Ir3Ga (I4/mcm)

Ir3Ga was derived from Ir3Si (I4/mcm) by replacing Si by Ga.

r2SCAN: meta-GGA DFT (VASP), gave the structure
PBEsol: plane-wave DFT (VASP), relaxed for itself

Computing times, on virtual CPUs of a shared AMD EPYC server
Method | k-points | One run
r2SCAN (VASP) | 9×9×9 | 3.3 min on 4 CPUs
PBEsol (VASP) | 9×9×9 | 4.8 min on 1 CPU
One run is the wall time to compute the 8-atom cell from scratch, at fixed geometry with those k-points, plus any analysis of its bands, orbitals and charges, which differs between methods.

The thermal expansion is from quasi-harmonic theory to first order, for the perfect crystal. Against 74 measured crystals, r2SCAN's mean coefficient was typically 10% off, and one time in ten 30% or more. PBEsol's was no worse, at 9% and 21%. The phonons were computed in supercells, with k-meshes of their own and a smearing of 0.3 eV. The learned potential's expansion is only a rough guide: typically 10% off PBEsol's, and at times a third or more. A metal's electrons add a small part, which the learned potential leaves out. The heat capacity is that of harmonic phonons and any free electrons at the static lattice, with the work of expansion. Against 65 measured crystals, the heat capacity in r2SCAN or PBEsol was typically 1.5% off, and one time in ten 5% or more.

data_Ir3Ga
_symmetry_space_group_name_H-M 'I4/mcm'
_symmetry_Int_Tables_number 140
_cell_length_a 5.259
_cell_length_b 5.259
_cell_length_c 8.267
_cell_angle_alpha 90
_cell_angle_beta 90
_cell_angle_gamma 90
loop_
_atom_site_label
_atom_site_fract_x
_atom_site_fract_y
_atom_site_fract_z
Ga1 0 0.5 0.25
Ir1 0 0 0.25
Ir2 0.3063 0.1937 0

At 0 K, r2SCAN finds no imaginary vibration at the zone centre.

Property | Method and value
Formation energy (eV/atom) | r2SCAN gives −0.134, PBEsol gives −0.095
Volume per atom (Å³) | r2SCAN gives 14.29, PBEsol gives 14.10
Mean linear thermal expansion coefficient at 300 K (10⁻⁶/K) | r2SCAN gives 7.72, PBEsol gives 7.47
Heat capacity at constant pressure at 300 K (J/(K·mol of atoms)) | r2SCAN gives 24.8, PBEsol gives 24.8

It has no band gap in r2SCAN, and the states at the Fermi level are mainly Ir d.